Tetragonal NbMoCo4Al2 from first principles

This crystal was built from NbMoRu4Al2 (P4/mmm; itself made from NbRu2Al by substitution) by replacing Ru by Co.

The geometry is from PBEsol (GPAW, 650 eV cutoff) under symmetry constraints. Values from the machine-learned potential PET-OMat-S follow a separate relaxation.

Computing times, on virtual CPUs of a shared server
Method | k-points | One run
PBEsol (GPAW) | 9×9×6 | 99 s on 8 CPUs
PET-OMat-S | n/a | under 1 s on 1 CPU
One run is the wall time to compute the 8-atom cell from scratch, at fixed geometry with those k-points, plus any analysis of its bands, orbitals and charges, which differs between methods.

The density of states is a broadened average over interpolated bands, and can be 20% or more from the value at the Fermi level itself. The orbitals' densities at the program's own Fermi level add up to more than the PBEsol density of states. Two such values in three are over 10% too low, and some by half. The spins were started parallel, and another order may lie lower.

The crystal is tetragonal (P4/mmm). Its primitive cell in POSCAR format:
NbMoCo4Al2
1.0
4.1404 0 0
0 4.1404 0
0 0 5.8782
Al Nb Mo Co
2 1 1 4
Direct
0 0 0
0.5 0.5 0.5
0 0 0.5
0.5 0.5 0
0.5 0 0.246
0.5 0 0.754
0 0.5 0.754
0 0.5 0.246

At 0 K, PET-OMat-S finds no imaginary vibration in a supercell of 64 atoms.

Property | Method and value
Formation energy (eV/atom) | PBEsol gives −0.319, PET-OMat-S gives −0.309
Spin moment per atom (μB) | PBEsol gives 0.58
Volume per atom (Å³) | PBEsol gives 12.60, PET-OMat-S gives 13.02
Bulk modulus (GPa) | PET-OMat-S gives 186
Density of states at E_F (states/eV per atom) | PBEsol gives 0.59

It has no band gap in PBEsol, and the states at the Fermi level are mainly Co d and Mo d.